Relaxed structures: La4S3Te3

In La4S3Te3, one Te atom in 9 (site 3 of 3) was replaced by Sb or I. All runs used one cell of 30 atoms, in which the atoms and the lattice relaxed.

La4S3Te3 (Cm), relaxed in PBE+D3(BJ) (VASP):
{"group": "Cm", "cell": {"a": 7.631, "b": 4.405, "c": 19.379, "beta": 97.53}, "sites": [["La", "2a", 0.1948, 0, 0.5843], ["La", "2a", 0.202, 0.5, 0.1061], ["La", "2a", 0.3011, 0.5, 0.4032], ["La", "2a", 0.3078, 0, 0.9235], ["S", "2a", 0.0039, 0, 0.0119], ["S", "2a", 0.3865, 0, 0.1597], ["S", "2a", 0.4975, 0, 0.4925], ["Te", "2a", 0.1042, 0, 0.3123], ["Te", "2a", 0.1108, 0.5, 0.8324], ["Te", "2a", 0.3913, 0.5, 0.674]]}

Sb substituting for Te (site 3 of 3) in La4S3Te3 (Cm), 1 in 9, spin-polarized, relaxed in PBE+D3(BJ) (VASP):
30
Lattice="0.0313 7.5779 0.0225 6.5783 -3.7618 0.0225 -2.3026 -1.3294 -19.224" pbc="T T T"
La -0.175 -0.053 -17.719
La 4.262 -0.107 -17.696
La 2.05 3.703 -17.718
Te 2.063 1.163 -15.954
Te -0.144 4.985 -15.954
Sb 4.161 -2.638 -15.747
Te 2.252 -1.289 -13.009
Te 0.049 2.548 -12.967
Te 4.405 2.613 -12.987
La 0.016 -0.005 -11.268
La 4.4 0.034 -11.245
La 2.216 3.799 -11.175
S 4.403 -2.498 -9.485
S 2.211 1.262 -9.479
S 0.016 5.064 -9.479
La 2.194 -1.251 -7.757
La 0.006 2.523 -7.76
La 4.41 2.543 -7.734
Te -0.019 -0.012 -6.004
Te 4.376 0.007 -5.982
Te 2.192 3.785 -5.99
S 2.162 1.26 -3.062
S -0.01 5.022 -3.062
S 4.353 -2.527 -3.049
La 2.14 -1.275 -2.019
La -0.041 2.496 -2.003
La 4.362 2.509 -1.996
S 4.325 0.008 -0.178
S 2.166 3.77 -0.195
S 6.565 3.76 -0.156

I substituting for Te (site 3 of 3) in La4S3Te3 (Cm), 1 in 9, spin-polarized, relaxed in PBE+D3(BJ) (VASP) (doubtful):
30
Lattice="-0.0028 7.6199 0.0034 6.5976 -3.8124 0.0034 -2.2129 -1.2776 -19.1591" pbc="T T T"
La 0.044 -0.041 -17.795
La 4.383 0.057 -17.791
La 2.126 3.768 -17.79
Te 2.182 1.26 -15.98
Te -0.018 5.071 -15.98
I 4.384 -2.55 -15.904
Te 2.183 -1.268 -12.892
Te 0.002 2.541 -12.899
Te 4.391 2.523 -12.888
La -0.011 0 -11.139
La 4.392 -0.011 -11.136
La 2.189 3.805 -11.137
S 4.387 -2.548 -9.404
S 2.188 1.264 -9.405
S -0.011 5.074 -9.405
La 2.187 -1.274 -7.701
La -0.015 2.532 -7.702
La 4.387 2.53 -7.697
Te -0.015 -0.007 -5.926
Te 4.384 -0.011 -5.923
Te 2.183 3.801 -5.93
S 4.407 -2.537 -3.071
S 2.201 1.276 -3.065
S 0.005 5.079 -3.065
La 2.205 -1.268 -2.089
La 0.002 2.542 -2.064
La 4.402 2.542 -2.086
S 0.002 0.015 -0.231
S 4.412 -0.008 -0.228
S 2.192 3.806 -0.228
